Relaxed structures: CdNi2O4

The crystal structure of CdNi2O4 was changed from Fd-3m to I41/a or I41/amd. The composition was held, and the atoms and the lattice relaxed within each structure's symmetry.

CdNi2O4 (I41/amd), spin-polarized, relaxed in PBEsol (VASP):
{"group": "I4_1/amd", "origin": 2, "cell": {"a": 5.91, "c": 8.635}, "sites": [["Cd", "4a", 0, 0.25, 0.875], ["Ni", "8d", 0, 0, 0.5], ["O", "16h", 0, 0.0407, 0.2726]]}
